Relaxed structures: KInSb

Superlattices of KInSb and KAlSb were built with (100) interfaces. Each has n planes of In and then n of Al, and n was varied. Indices refer to the conventional cell of the ordered crystal (C2/m). Each stands free: its atoms and lattice relaxed, so the two kinds of layer share one in-plane lattice. The two pure crystals are given unstrained, in the same structure.

KInSb (C2/m), relaxed in PBEsol:
{"group": "C2/m", "cell": {"a": 11.593, "b": 4.625, "c": 8.056, "beta": 100.43}, "sites": [["In", "4i", 0.1162, 0.5, 0.9542], ["K", "4i", 0.1206, 0, 0.3166], ["Sb", "4i", 0.1773, 0, 0.77]]}

KInSb (C2/m), relaxed in r2SCAN:
{"group": "C2/m", "cell": {"a": 11.695, "b": 4.666, "c": 8.158, "beta": 100.42}, "sites": [["In", "4i", 0.116, 0.5, 0.9541], ["K", "4i", 0.121, 0, 0.3187], ["Sb", "4i", 0.1776, 0, 0.7724]]}

K2AlInSb2 (Cm), 1 + 1 superlattice, relaxed in PBEsol:
{"group": "Cm", "cell": {"a": 11.331, "b": 4.511, "c": 8.037, "beta": 99.84}, "sites": [["Al", "2a", 0.1267, 0.5, 0.9579], ["In", "2a", 0.3955, 0, 0.0415], ["K", "2a", 0.1163, 0, 0.322], ["K", "2a", 0.3735, 0.5, 0.6746], ["Sb", "2a", 0.1717, 0, 0.7826], ["Sb", "2a", 0.3163, 0.5, 0.2214]]}

K2AlInSb2 (Cm), 1 + 1 superlattice, relaxed in r2SCAN:
{"group": "Cm", "cell": {"a": 11.414, "b": 4.546, "c": 8.135, "beta": 99.81}, "sites": [["Al", "2a", 0.127, 0.5, 0.9578], ["In", "2a", 0.3961, 0, 0.0418], ["K", "2a", 0.1164, 0, 0.3242], ["K", "2a", 0.3728, 0.5, 0.6725], ["Sb", "2a", 0.1719, 0, 0.785], ["Sb", "2a", 0.3157, 0.5, 0.2188]]}

K2AlInSb2 (P2/m), 2 + 2 superlattice, relaxed in PBEsol:
{"group": "P2/m", "cell": {"a": 8.0, "b": 4.547, "c": 11.34, "beta": 99.83}, "sites": [["Al", "2m", 0.0366, 0, 0.3866], ["In", "2n", 0.0487, 0.5, 0.8832], ["K", "2m", 0.3138, 0, 0.1225], ["K", "2n", 0.3309, 0.5, 0.6216], ["Sb", "2m", 0.2284, 0, 0.8146], ["Sb", "2n", 0.2094, 0.5, 0.3305]]}

K2AlInSb2 (P2/m), 2 + 2 superlattice, relaxed in r2SCAN:
{"group": "P2/m", "cell": {"a": 8.108, "b": 4.577, "c": 11.421, "beta": 99.81}, "sites": [["Al", "2m", 0.0366, 0, 0.3872], ["In", "2n", 0.0485, 0.5, 0.8831], ["K", "2m", 0.3154, 0, 0.1227], ["K", "2n", 0.3341, 0.5, 0.622], ["Sb", "2m", 0.2259, 0, 0.8138], ["Sb", "2n", 0.207, 0.5, 0.3305]]}

K2AlInSb2 (Cm), 3 + 3 superlattice, relaxed in HSE06:
{"group": "Cm", "cell": {"a": 34.102, "b": 4.593, "c": 8.139, "beta": 99.58}, "sites": [["Al", "2a", 0.2092, 0, 0.9539], ["Al", "2a", 0.2956, 0.5, 0.0387], ["Al", "2a", 0.3704, 0.5, 0.9664], ["In", "2a", 0.0394, 0.5, 0.9541], ["In", "2a", 0.1323, 0, 0.0375], ["In", "2a", 0.4605, 0, 0.0498], ["K", "2a", 0.0396, 0, 0.3194], ["K", "2a", 0.1274, 0.5, 0.6699], ["K", "2a", 0.2094, 0.5, 0.3202], ["K", "2a", 0.2906, 0, 0.6663], ["K", "2a", 0.3726, 0, 0.3367], ["K", "2a", 0.457, 0.5, 0.6825], ["Sb", "2a", 0.0598, 0, 0.7705], ["Sb", "2a", 0.109, 0.5, 0.2202], ["Sb", "2a", 0.2276, 0.5, 0.7927], ["Sb", "2a", 0.2747, 0, 0.1998], ["Sb", "2a", 0.3884, 0, 0.7972], ["Sb", "2a", 0.4364, 0.5, 0.2241]]}

K2AlInSb2 (Cm), 3 + 3 superlattice, relaxed in PBEsol:
{"group": "Cm", "cell": {"a": 33.912, "b": 4.593, "c": 7.943, "beta": 99.57}, "sites": [["Al", "2a", 0.2091, 0, 0.9525], ["Al", "2a", 0.2954, 0.5, 0.04], ["Al", "2a", 0.3706, 0.5, 0.9657], ["In", "2a", 0.0393, 0.5, 0.9528], ["In", "2a", 0.1322, 0, 0.038], ["In", "2a", 0.4607, 0, 0.0509], ["K", "2a", 0.0394, 0, 0.312], ["K", "2a", 0.1275, 0.5, 0.6773], ["K", "2a", 0.209, 0.5, 0.3153], ["K", "2a", 0.2909, 0, 0.6723], ["K", "2a", 0.3725, 0, 0.3297], ["K", "2a", 0.4574, 0.5, 0.6888], ["Sb", "2a", 0.0595, 0, 0.7658], ["Sb", "2a", 0.1091, 0.5, 0.2242], ["Sb", "2a", 0.2272, 0.5, 0.7885], ["Sb", "2a", 0.2748, 0, 0.2039], ["Sb", "2a", 0.3884, 0, 0.7936], ["Sb", "2a", 0.437, 0.5, 0.2288]]}

K2AlInSb2 (Cm), 3 + 3 superlattice, relaxed in r2SCAN:
{"group": "Cm", "cell": {"a": 34.177, "b": 4.608, "c": 8.07, "beta": 99.66}, "sites": [["Al", "2a", 0.2092, 0, 0.9529], ["Al", "2a", 0.2956, 0.5, 0.0396], ["Al", "2a", 0.3704, 0.5, 0.9658], ["In", "2a", 0.0393, 0.5, 0.9534], ["In", "2a", 0.1324, 0, 0.0377], ["In", "2a", 0.4607, 0, 0.0506], ["K", "2a", 0.0394, 0, 0.3149], ["K", "2a", 0.1274, 0.5, 0.6742], ["K", "2a", 0.2091, 0.5, 0.3179], ["K", "2a", 0.2908, 0, 0.6692], ["K", "2a", 0.3724, 0, 0.3331], ["K", "2a", 0.4573, 0.5, 0.6865], ["Sb", "2a", 0.0596, 0, 0.768], ["Sb", "2a", 0.1091, 0.5, 0.2222], ["Sb", "2a", 0.2275, 0.5, 0.7905], ["Sb", "2a", 0.2746, 0, 0.2017], ["Sb", "2a", 0.3884, 0, 0.7953], ["Sb", "2a", 0.4366, 0.5, 0.2265]]}

K2AlInSb2 (P21/m), 4 + 4 superlattice, relaxed in PBEsol:
{"group": "P2_1/m", "cell": {"a": 7.935, "b": 4.597, "c": 22.623, "beta": 99.6}, "sites": [["Al", "2e", 0.0303, 0.25, 0.3208], ["Al", "2e", 0.044, 0.75, 0.5666], ["In", "2e", 0.043, 0.75, 0.0678], ["In", "2e", 0.0554, 0.25, 0.8142], ["K", "2e", 0.3073, 0.25, 0.1911], ["K", "2e", 0.316, 0.75, 0.9321], ["K", "2e", 0.3216, 0.75, 0.4405], ["K", "2e", 0.3322, 0.25, 0.6814], ["Sb", "2e", 0.2023, 0.75, 0.2936], ["Sb", "2e", 0.2045, 0.25, 0.5352], ["Sb", "2e", 0.2322, 0.25, 0.0376], ["Sb", "2e", 0.2333, 0.75, 0.779]]}

K2AlInSb2 (P21/m), 4 + 4 superlattice, relaxed in r2SCAN:
{"group": "P2_1/m", "cell": {"a": 8.065, "b": 4.612, "c": 22.8, "beta": 99.68}, "sites": [["Al", "2e", 0.03, 0.25, 0.3213], ["Al", "2e", 0.0435, 0.75, 0.5666], ["In", "2e", 0.0426, 0.75, 0.068], ["In", "2e", 0.0552, 0.25, 0.8139], ["K", "2e", 0.3096, 0.25, 0.1914], ["K", "2e", 0.3191, 0.75, 0.932], ["K", "2e", 0.3241, 0.75, 0.4407], ["K", "2e", 0.3356, 0.25, 0.6812], ["Sb", "2e", 0.2004, 0.75, 0.2938], ["Sb", "2e", 0.2028, 0.25, 0.5349], ["Sb", "2e", 0.2299, 0.25, 0.0375], ["Sb", "2e", 0.2312, 0.75, 0.7784]]}

KAlSb (C2/m), relaxed in PBEsol:
{"group": "C2/m", "cell": {"a": 11.064, "b": 4.436, "c": 7.975, "beta": 99.29}, "sites": [["Al", "4i", 0.1148, 0.5, 0.9604], ["K", "4i", 0.122, 0, 0.3262], ["Sb", "4i", 0.1776, 0, 0.7894]]}

KAlSb (C2/m), relaxed in r2SCAN:
{"group": "C2/m", "cell": {"a": 11.121, "b": 4.466, "c": 8.078, "beta": 99.22}, "sites": [["Al", "4i", 0.1146, 0.5, 0.9604], ["K", "4i", 0.1225, 0, 0.3285], ["Sb", "4i", 0.178, 0, 0.7923]]}
